Relaxed structures from a DFT study of P on O's site in LiNbO3 (R3c)

They can include metastable forms and reference structures, such as a clean host or a free molecule. Learned potentials proposed many of the starting structures, and made any amorphous part.

A periodic cell (Li16Nb16O47P, charge +4, net moment 1 μB), relaxed in HSE06:
80
Lattice="-5.1376 -8.8986 0 -10.2753 0 0 -5.1376 -2.9662 -9.2559" pbc="T T T"
Li -10.282 -2.978 -8.902
Nb -15.458 -6.053 -8.662
Nb -17.97 -10.425 -8.555
Nb -12.885 -10.39 -8.551
Nb -10.259 -5.918 -8.556
Li -10.275 -8.908 -8.03
O -9.345 -10.619 -7.678
O -17.358 -8.882 -7.731
O -12.231 -8.892 -7.704
O -9.269 -7.238 -7.709
O -11.909 -6.187 -7.732
O -6.684 -2.773 -7.673
O -14.492 -10.644 -7.641
O -14.454 -7.284 -7.631
O -6.764 -6.118 -7.612
O -14.691 -4.513 -7.613
O -9.669 -4.412 -7.638
O -11.835 -2.808 -7.644
Li -15.477 -8.988 -6.95
Li -12.701 -4.531 -6.972
Li -7.739 -4.365 -6.949
Nb -5.005 -3.204 -6.455
Nb -12.978 -7.441 -6.318
Nb -7.669 -7.312 -6.324
Nb -10.297 -2.977 -6.162
O -11.115 -7.74 -5.495
O -8.799 -8.776 -5.442
O -16.408 -7.688 -5.353
O -13.417 -5.936 -5.359
O -8.348 -5.912 -5.356
O -6.168 -4.173 -5.361
O -16.071 -10.35 -5.318
O -13.835 -8.745 -5.347
O -11.306 -4.301 -5.328
O -13.824 -3.15 -5.318
O -8.664 -3.18 -5.298
P -10.311 -9.042 -5.132
Li -10.268 -6.024 -4.635
Li -15.416 -5.941 -4.641
Li -2.637 -1.485 -4.585
Li -7.85 -1.464 -4.48
Nb -15.481 -8.917 -3.911
Nb -12.827 -4.464 -3.908
Nb -7.696 -4.418 -3.926
O -14.818 -7.396 -3.063
O -6.703 -5.755 -3.074
O -4.203 -4.713 -3.066
O -6.794 -9.144 -3.004
O -9.578 -7.339 -2.951
O -11.852 -5.764 -3.014
O -9.35 -4.687 -3.001
O -12.19 -2.949 -2.981
O -7.102 -2.927 -3.016
O -9.306 -1.336 -2.998
O -12.076 -9.106 -2.936
O -4.112 -1.482 -2.926
Li -10.271 -2.993 -2.505
Nb -10.306 -8.96 -2.354
Li -12.932 -7.363 -2.398
Li -7.633 -7.409 -2.4
Li -5.17 -3.099 -2.393
Nb -5.162 -5.95 -1.677
Nb -10.224 -5.897 -1.642
Nb -2.526 -1.595 -1.574
Nb -7.843 -1.499 -1.577
O -8.584 -8.911 -0.869
O -11.176 -7.454 -0.884
O -5.997 -1.511 -0.873
O -6.207 -7.229 -0.742
O -13.829 -6.23 -0.72
O -8.685 -6.123 -0.659
O -10.988 -4.429 -0.667
O -5.732 -4.421 -0.739
O -8.728 -2.889 -0.676
O -3.521 -2.841 -0.659
O -13.551 -8.931 -0.64
O -11.177 -1.678 -0.633
Li -5.195 -8.831 -0.149
Li -2.664 -4.556 -0.089
Li -7.632 -4.473 -0.066

A periodic cell (Li16Nb16O47P, charge +3), relaxed in HSE06:
80
Lattice="-5.1376 -8.8986 0 -10.2753 0 0 -5.1376 -2.9662 -9.2559" pbc="T T T"
Li -10.287 -2.985 -8.963
Nb -17.962 -10.417 -8.576
Nb -12.897 -10.397 -8.574
Nb -15.45 -6.004 -8.597
Nb -10.261 -5.92 -8.567
Li -10.294 -8.902 -7.848
O -14.507 -10.641 -7.668
O -9.337 -10.6 -7.709
O -17.344 -8.876 -7.741
O -12.254 -8.887 -7.732
O -9.276 -7.238 -7.705
O -11.9 -6.182 -7.718
O -9.664 -4.409 -7.661
O -11.841 -2.813 -7.665
O -6.703 -2.764 -7.681
O -14.435 -7.261 -7.621
O -6.766 -6.141 -7.607
O -14.742 -4.446 -7.611
Li -15.46 -8.963 -6.954
Li -12.748 -4.525 -6.975
Li -7.73 -4.395 -6.95
Nb -5.027 -3.101 -6.394
Nb -12.936 -7.461 -6.296
Nb -7.698 -7.367 -6.292
Nb -10.302 -2.98 -6.187
O -11.142 -7.835 -5.505
O -13.857 -8.756 -5.361
O -8.789 -8.787 -5.443
O -16.407 -7.686 -5.355
O -13.412 -5.939 -5.36
O -8.341 -5.908 -5.365
O -16.078 -10.357 -5.333
O -11.302 -4.309 -5.345
O -6.162 -4.126 -5.349
O -8.67 -3.18 -5.316
O -13.805 -3.147 -5.325
P -10.309 -9.148 -5.032
Li -10.26 -6.088 -4.623
Li -15.413 -5.934 -4.645
Li -2.613 -1.486 -4.572
Li -7.857 -1.475 -4.486
Nb -15.472 -8.924 -3.912
Nb -12.815 -4.472 -3.911
Nb -7.722 -4.422 -3.921
O -14.821 -7.398 -3.063
O -6.7 -5.745 -3.081
O -4.195 -4.715 -3.074
O -12.109 -9.102 -2.953
O -6.799 -9.148 -3.025
O -9.557 -7.303 -2.965
O -11.845 -5.777 -3.025
O -9.359 -4.668 -3.002
O -12.171 -2.963 -2.984
O -7.113 -2.923 -3.027
O -9.318 -1.344 -3.002
O -4.087 -1.533 -2.935
Nb -10.295 -8.956 -2.483
Li -12.932 -7.37 -2.393
Li -7.634 -7.402 -2.405
Li -5.174 -3.105 -2.398
Li -10.27 -2.989 -2.42
Nb -5.156 -5.948 -1.666
Nb -10.243 -5.891 -1.62
Nb -2.534 -1.59 -1.576
Nb -7.823 -1.497 -1.577
O -8.555 -8.9 -0.889
O -11.203 -7.427 -0.895
O -5.995 -1.538 -0.894
O -6.198 -7.234 -0.757
O -5.739 -4.412 -0.752
O -13.81 -6.211 -0.742
O -8.682 -6.116 -0.671
O -10.962 -4.409 -0.668
O -8.725 -2.868 -0.67
O -13.55 -8.925 -0.648
O -3.507 -2.846 -0.648
O -11.176 -1.68 -0.645
Li -5.182 -8.841 -0.102
Li -12.906 -4.538 -0.05
Li -7.654 -4.474 -0.043

A periodic cell (Li16Nb16O47P, charge +2, net moment 1 μB), relaxed in HSE06:
80
Lattice="-5.1376 -8.8986 0 -10.2753 0 0 -5.1376 -2.9662 -9.2559" pbc="T T T"
Li -10.282 -2.98 -8.97
Nb -17.937 -10.431 -8.622
Nb -12.898 -10.392 -8.573
Nb -15.427 -5.978 -8.588
Nb -10.268 -5.917 -8.566
O -9.32 -10.62 -7.752
Li -10.271 -8.923 -7.842
O -14.51 -10.636 -7.668
O -17.356 -8.89 -7.736
O -12.233 -8.894 -7.725
O -9.296 -7.243 -7.708
O -11.904 -6.171 -7.711
O -9.658 -4.409 -7.662
O -11.838 -2.825 -7.675
O -6.713 -2.766 -7.677
O -14.41 -7.292 -7.63
O -6.809 -6.152 -7.6
O -14.804 -4.501 -7.512
Li -15.468 -8.956 -6.975
Li -12.781 -4.518 -6.963
Li -7.715 -4.404 -6.951
Nb -5.022 -3.035 -6.387
Nb -12.949 -7.464 -6.3
Nb -7.683 -7.355 -6.325
Nb -10.315 -2.979 -6.189
O -8.796 -8.788 -5.453
O -11.148 -7.822 -5.495
O -13.854 -8.767 -5.354
O -16.4 -7.687 -5.357
O -13.42 -5.945 -5.355
O -8.353 -5.911 -5.35
O -16.092 -10.356 -5.335
O -11.306 -4.316 -5.348
O -6.213 -4.115 -5.295
O -8.697 -3.168 -5.311
O -13.794 -3.144 -5.318
P -10.311 -9.135 -5.028
Li -5.143 -5.912 -4.666
Li -10.248 -6.092 -4.623
Li -2.629 -1.469 -4.58
Li -7.856 -1.488 -4.481
Nb -7.671 -4.443 -3.983
Nb -15.474 -8.919 -3.917
Nb -12.818 -4.471 -3.915
O -14.817 -7.399 -3.063
O -6.69 -5.756 -3.06
O -4.197 -4.707 -3.074
O -12.107 -9.092 -2.954
O -6.799 -9.144 -3.023
O -9.538 -7.306 -2.977
O -11.847 -5.779 -3.032
O -9.361 -4.665 -2.997
O -12.169 -2.965 -2.983
O -7.137 -2.918 -3.008
O -9.328 -1.343 -3.004
O -4.09 -1.527 -2.93
Nb -10.295 -8.934 -2.481
Li -12.926 -7.37 -2.39
Li -7.635 -7.396 -2.396
Li -5.194 -3.095 -2.418
Li -10.266 -2.995 -2.424
Nb -5.16 -5.946 -1.666
Nb -10.215 -5.841 -1.648
Nb -2.538 -1.592 -1.577
Nb -7.809 -1.523 -1.599
O -8.547 -8.899 -0.88
O -11.199 -7.43 -0.904
O -5.99 -1.549 -0.888
O -13.803 -6.202 -0.754
O -13.546 -8.935 -0.663
O -6.184 -7.238 -0.748
O -8.662 -6.124 -0.674
O -10.966 -4.431 -0.658
O -5.744 -4.412 -0.749
O -8.71 -2.858 -0.644
O -3.503 -2.847 -0.643
O -11.179 -1.683 -0.648
Li -5.167 -8.842 -0.099
Li -12.886 -4.537 -0.039
Li -7.661 -4.481 -0.034

A periodic cell (Li16Nb16O47P, charge +1), relaxed in HSE06:
80
Lattice="-5.1376 -8.8986 0 -10.2753 0 0 -5.1376 -2.9662 -9.2559" pbc="T T T"
Nb -12.864 -10.602 -8.639
Nb -17.93 -10.37 -8.554
Nb -15.395 -6.051 -8.596
Nb -10.252 -5.932 -8.554
O -14.684 -4.453 -7.773
O -6.704 -2.984 -7.839
O -9.283 -10.671 -7.732
O -14.342 -7.299 -7.691
O -9.197 -7.224 -7.703
O -11.895 -6.288 -7.674
O -6.718 -6.142 -7.665
O -9.669 -4.431 -7.652
O -11.798 -2.811 -7.687
O -14.428 -10.611 -7.629
O -17.325 -8.865 -7.632
O -11.916 -9.244 -7.159
Li -9.931 -8.907 -7.166
Li -12.717 -4.5 -7.034
Li -15.366 -8.916 -6.934
Li -7.739 -4.489 -6.932
Nb -5.01 -3.224 -6.373
Nb -7.687 -7.385 -6.213
Nb -10.32 -2.952 -6.215
Nb -12.849 -7.346 -6.147
P -11.453 -10.15 -5.795
O -8.711 -8.656 -5.352
O -8.323 -5.858 -5.353
O -11.332 -4.278 -5.361
O -16.052 -10.329 -5.331
O -13.912 -8.65 -5.311
O -16.343 -7.593 -5.305
O -13.536 -5.837 -5.339
O -6.116 -4.312 -5.339
O -8.714 -3.247 -5.32
O -13.784 -3.134 -5.316
O -11.263 -7.435 -5.211
Li -7.777 -10.336 -4.693
Li -5.156 -5.921 -4.57
Li -10.232 -5.848 -4.614
Li -8.119 -1.588 -4.449
Nb -15.454 -8.836 -3.893
Nb -10.323 -8.831 -3.882
Nb -12.843 -4.451 -3.898
Nb -7.693 -4.438 -3.91
O -7.087 -2.868 -3.078
O -4.199 -1.304 -3.11
O -6.822 -9.073 -3.023
O -14.795 -7.348 -2.992
O -9.599 -7.27 -3.031
O -11.852 -5.705 -2.986
O -6.699 -5.738 -3.008
O -4.206 -4.653 -3.017
O -9.318 -4.636 -3.004
O -12.21 -2.893 -3.04
O -9.319 -1.267 -3.007
O -11.903 -9.038 -2.924
Li -7.681 -7.383 -2.397
Li -5.156 -2.949 -2.366
Li -12.843 -7.378 -2.292
Li -10.248 -2.959 -2.342
Nb -2.545 -1.535 -1.664
Nb -10.192 -5.963 -1.6
Nb -5.125 -5.91 -1.58
Nb -7.704 -1.448 -1.593
O -8.723 -2.793 -0.763
O -3.599 -2.779 -0.755
O -8.391 -8.862 -0.739
O -13.469 -8.838 -0.732
O -11.243 -7.233 -0.722
O -6.15 -7.205 -0.676
O -13.772 -6.124 -0.691
O -10.893 -4.404 -0.723
O -5.785 -4.401 -0.717
O -11.247 -1.715 -0.748
O -6.096 -1.713 -0.681
O -8.605 -6.109 -0.623
Li -15.375 -8.91 -0.075
Li -7.696 -4.351 -0.115
Li -12.842 -4.445 -0.016
Li -5.191 -0.036 -0.01

A periodic cell (Li16Nb16O47P, charge -1), relaxed in HSE06:
80
Lattice="-5.1376 -8.8986 0 -10.2753 0 0 -5.1376 -2.9662 -9.2559" pbc="T T T"
Li -12.837 -7.425 -9.242
Nb -17.936 -10.382 -8.561
Nb -15.411 -6.013 -8.573
Nb -12.825 -10.41 -8.543
Nb -10.272 -5.936 -8.541
O -14.697 -4.473 -7.777
O -6.69 -2.885 -7.804
O -9.281 -10.661 -7.735
O -12.197 -8.856 -7.693
O -14.408 -7.275 -7.666
O -9.264 -7.268 -7.675
O -11.902 -6.175 -7.662
O -6.771 -6.158 -7.682
O -9.636 -4.432 -7.663
O -11.81 -2.822 -7.685
O -14.46 -10.61 -7.647
O -17.327 -8.871 -7.642
Li -10.155 -8.966 -7.186
Li -12.802 -4.502 -6.977
Li -7.701 -4.469 -6.968
Li -15.376 -8.895 -6.935
Nb -5.067 -3.131 -6.303
Nb -12.792 -7.437 -6.178
Nb -7.726 -7.415 -6.22
Nb -10.305 -2.965 -6.236
P -11.264 -10.27 -5.447
O -13.497 -5.896 -5.369
O -8.356 -5.891 -5.361
O -6.149 -4.405 -5.386
O -11.284 -4.29 -5.354
O -13.719 -3.2 -5.367
O -8.689 -3.237 -5.352
O -16.046 -10.354 -5.326
O -13.915 -8.684 -5.326
O -8.677 -8.688 -5.299
O -16.36 -7.616 -5.319
O -11.223 -7.43 -5.239
Li -15.391 -5.949 -4.655
Li -10.229 -5.869 -4.606
Li -2.633 -1.499 -4.641
Li -8.173 -1.577 -4.517
Nb -15.453 -8.839 -3.9
Nb -7.673 -4.456 -3.938
Nb -12.84 -4.445 -3.923
Nb -10.282 -8.868 -3.821
O -6.79 -9.078 -3.01
O -14.767 -7.351 -3.022
O -9.57 -7.24 -3.04
O -6.701 -5.757 -3.017
O -11.856 -5.735 -3.01
O -4.212 -4.652 -3.045
O -9.324 -4.625 -3.05
O -12.219 -2.918 -3.043
O -7.109 -2.914 -3.043
O -9.298 -1.269 -3.012
O -4.109 -1.284 -2.985
O -11.863 -9.017 -2.859
Li -5.133 -2.936 -2.404
Li -12.84 -7.382 -2.294
Li -7.7 -7.393 -2.313
Li -10.281 -2.965 -2.321
Nb -10.222 -5.943 -1.634
Nb -5.129 -5.913 -1.598
Nb -7.705 -1.485 -1.582
Nb -2.569 -1.486 -1.585
O -10.894 -4.392 -0.759
O -11.202 -1.71 -0.753
O -13.478 -8.865 -0.721
O -8.356 -8.856 -0.724
O -11.249 -7.227 -0.723
O -6.123 -7.232 -0.734
O -13.767 -6.132 -0.71
O -8.622 -6.143 -0.707
O -5.775 -4.411 -0.717
O -8.687 -2.823 -0.744
O -3.566 -2.806 -0.714
O -6.068 -1.715 -0.695
Li -10.268 -8.902 -0.016
Li -12.822 -4.444 -0.025
Li -10.264 -0.029 -0.036

A periodic cell (Li16Nb16O47P, net moment 1 μB), relaxed in HSE06:
80
Lattice="-5.1376 -8.8986 0 -10.2753 0 0 -5.1376 -2.9662 -9.2559" pbc="T T T"
Nb -12.856 -10.513 -8.564
Nb -17.924 -10.369 -8.559
Nb -15.391 -6.057 -8.614
Nb -10.244 -5.935 -8.565
O -14.64 -4.484 -7.789
O -6.609 -2.983 -7.789
O -9.262 -10.668 -7.733
O -14.34 -7.314 -7.709
O -9.199 -7.229 -7.699
O -11.89 -6.291 -7.676
O -6.711 -6.141 -7.667
O -9.664 -4.435 -7.655
O -11.799 -2.819 -7.696
O -14.476 -10.584 -7.622
O -17.321 -8.86 -7.635
Li -9.907 -8.922 -7.163
O -11.883 -9.227 -7.104
Li -12.725 -4.496 -7.026
Li -7.726 -4.46 -6.969
Li -15.369 -8.903 -6.933
Nb -5.068 -3.261 -6.404
Nb -7.688 -7.379 -6.216
Nb -12.839 -7.346 -6.154
Nb -10.316 -2.936 -6.228
P -11.4 -10.142 -5.753
O -8.337 -5.858 -5.361
O -13.546 -5.845 -5.355
O -11.338 -4.267 -5.378
O -16.063 -10.327 -5.326
O -13.91 -8.654 -5.314
O -8.697 -8.654 -5.348
O -16.34 -7.588 -5.309
O -6.131 -4.352 -5.335
O -8.71 -3.235 -5.33
O -13.812 -3.141 -5.335
O -11.267 -7.419 -5.197
Li -7.792 -10.358 -4.682
Li -5.145 -5.926 -4.565
Li -10.253 -5.834 -4.616
Li -8.107 -1.585 -4.455
Nb -15.455 -8.841 -3.9
Nb -10.322 -8.83 -3.875
Nb -12.86 -4.417 -3.911
Nb -7.698 -4.443 -3.913
O -9.597 -7.259 -3.054
O -12.223 -2.89 -3.053
O -7.082 -2.877 -3.079
O -4.19 -1.295 -3.09
O -6.814 -9.073 -3.022
O -14.792 -7.347 -3.001
O -11.868 -5.7 -3.012
O -6.718 -5.744 -3.002
O -4.223 -4.651 -3.028
O -9.337 -4.62 -3.029
O -9.314 -1.27 -3.014
O -11.902 -9.035 -2.911
Li -5.142 -2.956 -2.364
Li -12.841 -7.365 -2.302
Li -7.704 -7.39 -2.333
Li -10.283 -2.949 -2.342
Nb -10.207 -5.956 -1.626
Nb -5.13 -5.924 -1.579
Nb -7.705 -1.453 -1.592
Nb -2.564 -1.484 -1.624
O -8.711 -2.813 -0.778
O -3.604 -2.801 -0.754
O -11.23 -1.719 -0.754
O -8.381 -8.888 -0.728
O -13.478 -8.849 -0.732
O -11.252 -7.236 -0.739
O -6.129 -7.218 -0.686
O -13.767 -6.122 -0.699
O -8.628 -6.118 -0.683
O -10.907 -4.395 -0.737
O -5.793 -4.411 -0.712
O -6.094 -1.71 -0.682
Li -15.398 -8.915 -0.058
Li -7.705 -4.385 -0.117
Li -12.84 -4.439 -0.039
Li -5.16 -0.017 -0.008

A periodic cell (Li16Nb16O47P, charge +5), relaxed in DD-RSH-CAM:
80
Lattice="-5.1376 -8.8986 0 -10.2753 0 0 -5.1376 -2.9662 -9.2559" pbc="T T T"
Li -10.281 -2.976 -8.781
Nb -15.45 -6.053 -8.72
Nb -17.975 -10.425 -8.538
Nb -12.876 -10.396 -8.534
Nb -10.256 -5.922 -8.54
Li -10.266 -8.907 -8.231
O -9.348 -10.631 -7.659
O -17.394 -8.887 -7.71
O -12.227 -8.896 -7.693
O -9.257 -7.234 -7.703
O -11.896 -6.209 -7.726
O -6.671 -2.765 -7.663
O -14.464 -10.66 -7.608
O -14.464 -7.283 -7.626
O -6.741 -6.111 -7.616
O -14.691 -4.544 -7.612
O -9.695 -4.425 -7.606
O -11.831 -2.778 -7.613
Li -15.506 -9.02 -6.955
Li -12.668 -4.538 -6.976
Li -7.754 -4.328 -6.948
Nb -5.002 -3.251 -6.484
Nb -13.03 -7.438 -6.359
Nb -7.623 -7.259 -6.369
Nb -10.299 -2.977 -6.139
O -11.08 -7.758 -5.499
P -10.295 -9.039 -5.439
O -8.816 -8.772 -5.447
O -16.42 -7.707 -5.354
O -13.384 -5.945 -5.359
O -6.184 -4.172 -5.366
O -16.046 -10.351 -5.293
O -13.828 -8.719 -5.337
O -8.327 -5.937 -5.344
O -11.314 -4.277 -5.301
O -13.86 -3.175 -5.324
O -8.679 -3.204 -5.268
Li -10.241 -6.023 -4.623
Li -5.142 -5.945 -4.616
Li -2.653 -1.509 -4.595
Li -7.883 -1.457 -4.473
Nb -15.498 -8.903 -3.916
Nb -12.835 -4.488 -3.916
Nb -7.672 -4.414 -3.93
O -14.834 -7.393 -3.066
O -6.695 -5.747 -3.072
O -4.202 -4.729 -3.067
O -6.779 -9.148 -2.985
O -11.851 -5.738 -2.99
O -9.336 -4.721 -2.994
O -12.247 -2.932 -2.992
O -7.117 -2.938 -2.997
O -9.275 -1.303 -2.996
O -11.964 -9.134 -2.924
O -9.633 -7.383 -2.9
O -4.164 -1.367 -2.917
Li -10.28 -2.987 -2.624
Li -12.93 -7.367 -2.423
Li -7.638 -7.403 -2.413
Li -5.15 -3.085 -2.416
Nb -10.31 -8.939 -2.142
Nb -5.164 -5.95 -1.694
Nb -10.197 -5.887 -1.643
Nb -2.532 -1.603 -1.589
Nb -7.852 -1.492 -1.585
O -8.587 -8.931 -0.814
O -11.164 -7.445 -0.821
O -6.017 -1.488 -0.814
O -13.533 -8.929 -0.657
O -6.209 -7.2 -0.73
O -13.861 -6.247 -0.697
O -10.984 -4.435 -0.652
O -5.702 -4.437 -0.722
O -8.73 -2.87 -0.668
O -3.543 -2.819 -0.68
O -8.694 -6.13 -0.647
O -11.196 -1.691 -0.63
Li -5.197 -8.809 -0.203
Li -2.694 -4.569 -0.127
Li -7.598 -4.483 -0.1

A periodic cell (Li16Nb16O47P, charge +4, net moment 1 μB), relaxed in DD-RSH-CAM:
80
Lattice="-5.1376 -8.8986 0 -10.2753 0 0 -5.1376 -2.9662 -9.2559" pbc="T T T"
Li -10.277 -2.978 -8.887
Nb -15.453 -6.062 -8.687
Nb -17.985 -10.431 -8.551
Nb -10.251 -5.926 -8.553
Nb -12.876 -10.384 -8.549
Li -10.271 -8.909 -7.993
O -9.337 -10.628 -7.664
O -17.382 -8.895 -7.731
O -12.237 -8.896 -7.7
O -9.267 -7.23 -7.702
O -11.894 -6.194 -7.74
O -11.826 -2.789 -7.652
O -6.676 -2.761 -7.681
O -14.475 -10.658 -7.646
O -14.433 -7.268 -7.625
O -6.743 -6.152 -7.617
O -14.717 -4.52 -7.604
O -9.687 -4.417 -7.641
Li -15.484 -8.996 -6.954
Li -12.687 -4.536 -6.98
Li -7.741 -4.361 -6.949
Nb -5.01 -3.219 -6.463
Nb -12.981 -7.435 -6.323
Nb -7.655 -7.306 -6.334
Nb -10.296 -2.974 -6.174
O -11.109 -7.72 -5.495
O -8.814 -8.746 -5.448
O -16.421 -7.709 -5.355
O -13.396 -5.936 -5.362
O -8.32 -5.925 -5.358
O -6.182 -4.153 -5.367
O -16.041 -10.348 -5.324
O -13.831 -8.719 -5.342
O -11.32 -4.269 -5.333
O -13.849 -3.169 -5.324
O -8.682 -3.206 -5.297
P -10.309 -8.993 -5.113
Li -10.254 -6.004 -4.63
Li -5.139 -5.946 -4.61
Li -2.652 -1.492 -4.593
Li -7.886 -1.465 -4.466
Nb -15.491 -8.918 -3.912
Nb -12.824 -4.472 -3.913
Nb -7.695 -4.416 -3.925
O -14.845 -7.399 -3.062
O -6.688 -5.734 -3.073
O -4.189 -4.734 -3.063
O -6.786 -9.16 -3.008
O -11.837 -5.742 -3.016
O -9.339 -4.71 -3.006
O -12.215 -2.949 -2.987
O -7.127 -2.927 -3.02
O -9.298 -1.32 -2.999
O -12.072 -9.101 -2.908
O -9.574 -7.343 -2.927
O -4.125 -1.479 -2.902
Li -10.274 -2.995 -2.543
Li -12.936 -7.352 -2.413
Li -7.624 -7.41 -2.407
Li -5.173 -3.107 -2.409
Nb -10.311 -8.959 -2.347
Nb -5.159 -5.951 -1.675
Nb -10.209 -5.915 -1.637
Nb -2.541 -1.603 -1.572
Nb -7.842 -1.484 -1.575
O -8.584 -8.927 -0.88
O -11.166 -7.451 -0.895
O -6.008 -1.502 -0.887
O -6.211 -7.211 -0.745
O -13.838 -6.247 -0.72
O -10.965 -4.439 -0.661
O -5.709 -4.423 -0.742
O -8.735 -2.867 -0.672
O -13.555 -8.94 -0.629
O -8.688 -6.123 -0.648
O -3.515 -2.839 -0.649
O -11.192 -1.698 -0.627
Li -5.207 -8.83 -0.164
Li -12.942 -4.569 -0.088
Li -7.618 -4.465 -0.071

A periodic cell (Li16Nb16O47P, charge +3), relaxed in DD-RSH-CAM:
80
Lattice="-5.1376 -8.8986 0 -10.2753 0 0 -5.1376 -2.9662 -9.2559" pbc="T T T"
Li -10.283 -2.985 -8.952
Nb -17.972 -10.42 -8.575
Nb -12.889 -10.392 -8.571
Nb -15.444 -6.012 -8.615
Nb -10.255 -5.929 -8.566
Li -10.292 -8.907 -7.836
O -14.489 -10.656 -7.668
O -9.33 -10.614 -7.706
O -17.368 -8.885 -7.743
O -12.262 -8.888 -7.731
O -9.271 -7.231 -7.705
O -11.887 -6.193 -7.726
O -9.685 -4.416 -7.661
O -11.833 -2.792 -7.669
O -6.694 -2.751 -7.692
O -14.421 -7.242 -7.617
O -6.748 -6.165 -7.609
O -14.764 -4.454 -7.607
Li -15.465 -8.968 -6.959
Li -12.739 -4.53 -6.982
Li -7.732 -4.391 -6.953
Nb -5.03 -3.114 -6.4
Nb -12.937 -7.46 -6.298
Nb -7.69 -7.362 -6.303
Nb -10.303 -2.978 -6.192
O -11.149 -7.832 -5.508
O -8.808 -8.761 -5.446
O -13.861 -8.731 -5.358
O -16.426 -7.708 -5.357
O -13.385 -5.945 -5.36
O -8.316 -5.92 -5.365
O -6.174 -4.104 -5.355
O -16.052 -10.357 -5.335
O -11.318 -4.278 -5.348
O -13.828 -3.164 -5.328
O -8.687 -3.205 -5.315
P -10.317 -9.117 -5.036
Li -10.248 -6.084 -4.611
Li -15.409 -5.94 -4.626
Li -2.622 -1.49 -4.576
Li -7.884 -1.474 -4.476
Nb -15.479 -8.929 -3.911
Nb -12.809 -4.473 -3.911
Nb -7.724 -4.419 -3.919
O -14.845 -7.402 -3.064
O -6.69 -5.723 -3.081
O -4.181 -4.732 -3.075
O -6.789 -9.164 -3.026
O -11.831 -5.754 -3.024
O -9.345 -4.684 -3
O -12.193 -2.965 -2.985
O -7.136 -2.925 -3.03
O -9.312 -1.327 -3
O -12.099 -9.102 -2.933
O -9.559 -7.304 -2.94
O -4.092 -1.524 -2.914
Nb -10.297 -8.956 -2.479
Li -12.935 -7.363 -2.404
Li -7.626 -7.401 -2.408
Li -5.176 -3.111 -2.409
Li -10.273 -2.99 -2.439
Nb -5.154 -5.947 -1.669
Nb -10.234 -5.896 -1.613
Nb -2.54 -1.596 -1.574
Nb -7.819 -1.489 -1.576
O -8.544 -8.908 -0.893
O -11.202 -7.415 -0.899
O -6.004 -1.539 -0.901
O -6.202 -7.212 -0.76
O -5.716 -4.415 -0.754
O -13.822 -6.227 -0.745
O -8.689 -6.12 -0.659
O -10.939 -4.415 -0.659
O -8.727 -2.844 -0.666
O -13.543 -8.931 -0.641
O -3.505 -2.837 -0.638
O -11.191 -1.697 -0.64
Li -5.187 -8.841 -0.115
Li -12.906 -4.545 -0.057
Li -7.646 -4.468 -0.049

A periodic cell (Li16Nb16O47P, charge +2, net moment 1 μB), relaxed in DD-RSH-CAM:
80
Lattice="-5.1376 -8.8986 0 -10.2753 0 0 -5.1376 -2.9662 -9.2559" pbc="T T T"
Li -10.276 -2.979 -8.954
Nb -17.939 -10.415 -8.63
Nb -12.894 -10.381 -8.574
Nb -15.407 -5.923 -8.558
Nb -10.261 -5.928 -8.56
O -9.305 -10.6 -7.781
Li -10.272 -8.913 -7.821
O -14.491 -10.648 -7.667
O -17.365 -8.89 -7.744
O -12.245 -8.885 -7.725
O -9.29 -7.24 -7.707
O -11.891 -6.182 -7.721
O -9.677 -4.417 -7.661
O -11.824 -2.792 -7.691
O -6.706 -2.735 -7.674
O -14.412 -7.267 -7.616
O -6.777 -6.191 -7.619
O -14.819 -4.5 -7.566
Li -15.475 -8.96 -6.98
Li -12.789 -4.506 -6.965
Li -7.694 -4.4 -6.944
Nb -5.046 -2.919 -6.351
Nb -12.956 -7.461 -6.301
Nb -7.686 -7.364 -6.318
Nb -10.315 -2.98 -6.196
O -8.81 -8.786 -5.464
O -11.154 -7.84 -5.504
O -16.425 -7.71 -5.357
O -8.355 -5.958 -5.359
O -13.396 -5.945 -5.358
O -11.342 -4.274 -5.36
O -16.062 -10.354 -5.341
O -13.857 -8.743 -5.349
O -6.259 -4.192 -5.296
O -8.723 -3.203 -5.305
O -13.841 -3.144 -5.301
P -10.315 -9.119 -5.028
Li -10.239 -6.087 -4.594
Li -5.143 -5.912 -4.647
Li -2.629 -1.482 -4.572
Li -7.902 -1.502 -4.469
Nb -7.622 -4.442 -3.996
Nb -15.482 -8.925 -3.915
Nb -12.819 -4.478 -3.916
O -14.841 -7.405 -3.069
O -4.192 -4.729 -3.077
O -6.785 -9.164 -3.02
O -9.529 -7.322 -2.955
O -11.839 -5.759 -3.044
O -6.691 -5.757 -3.04
O -9.358 -4.707 -3.011
O -12.196 -2.97 -2.983
O -7.151 -2.933 -3.018
O -9.319 -1.335 -3.008
O -12.102 -9.11 -2.936
O -4.094 -1.518 -2.894
Nb -10.299 -8.929 -2.471
Li -10.264 -3.012 -2.466
Li -12.921 -7.367 -2.411
Li -7.629 -7.402 -2.386
Li -5.189 -3.098 -2.423
Nb -5.154 -5.949 -1.668
Nb -10.195 -5.824 -1.649
Nb -2.543 -1.599 -1.569
Nb -7.812 -1.508 -1.587
O -8.531 -8.907 -0.877
O -11.19 -7.43 -0.935
O -6.009 -1.554 -0.89
O -13.796 -6.215 -0.776
O -5.715 -4.414 -0.752
O -13.54 -8.94 -0.667
O -6.179 -7.221 -0.741
O -8.662 -6.125 -0.66
O -10.934 -4.437 -0.667
O -8.729 -2.844 -0.654
O -3.498 -2.838 -0.626
O -11.197 -1.696 -0.633
Li -5.164 -8.832 -0.085
Li -12.861 -4.537 -0.051
Li -7.659 -4.473 -0.043
